Monoclinic K2MgZrSe2S2 from first principles

This crystal was derived from K2MgZrS4 (P2/m) by replacing 50% of the S by Se in an ordered pattern.

We optimised the atoms and lattice with plane-wave r2SCAN in VASP, keeping the symmetry. We then ran G0W0@r2SCAN (VASP) on the result. For comparison we relaxed it with PBEsol (VASP).

Computing times, on virtual CPUs of a shared Intel Xeon server
Method | k-points | One run
r2SCAN (VASP) | 4×7×4 | not given
r2SCAN (GPAW) | 4×7×4 | 7.8 min on 8 CPUs
PBEsol (VASP) | 4×7×4 | not given
SCAN (GPAW) | 4×7×4 | 11 min on 4 CPUs
MVS (VASP) | 4×7×4 | not given
PBEsol0 (VASP) | 2×4×2 | not given
HSE06 (VASP) | 2×4×2 | not given
G0W0@r2SCAN (VASP) | 2×4×2 | not given
One run is the wall time to compute the 8-atom cell from scratch, at fixed geometry with those k-points, plus any analysis of its bands, orbitals and charges, which differs between methods.

The G0W0@r2SCAN gap is rough, as its basis and k-mesh aren't fully converged. The formation energy's elemental references include the S8 molecule.

Band gap (eV): r2SCAN gives 1.31, G0W0@r2SCAN gives 2.38, PBEsol gives 0.92
Formation energy (eV/atom): r2SCAN gives −1.634, PBEsol gives −1.406
Volume per atom (Å³): r2SCAN gives 24.70, PBEsol gives 24.10
Bulk modulus (GPa): r2SCAN gives 46, PBEsol gives 45
Harmonic-mean electron mass (m_e): r2SCAN gives 0.659, PBEsol gives 0.584
Harmonic-mean hole mass (m_e): r2SCAN gives 0.72

In r2SCAN the gap is indirect; the valence edge is mainly Se p; the conduction edge is mainly Zr d.

At 0 K, PBEsol finds no imaginary vibration at the zone centre. Its r2SCAN energy of mixing from K2MgZrS4 and K2MgZrSe4 in the P2/m structure is +4 meV/atom.

{"space_group": "P2/m (No. 10)", "abc_angstrom": [6.858, 3.89, 7.753], "angles": [90, 107.2, 90], "sites": [["Mg", "1f", 0, 0.5, 0.5], ["Se", "2m", 0.2351, 0, 0.6967], ["S", "2n", 0.2829, 0.5, 0.3089], ["K", "1a", 0, 0, 0], ["K", "1e", 0.5, 0.5, 0], ["Zr", "1g", 0.5, 0, 0.5]]}

Mg has 2 S at 2.77 and 4 Se at 2.69 Å; Zr has 4 S at 2.62 and 2 Se at 2.70 Å.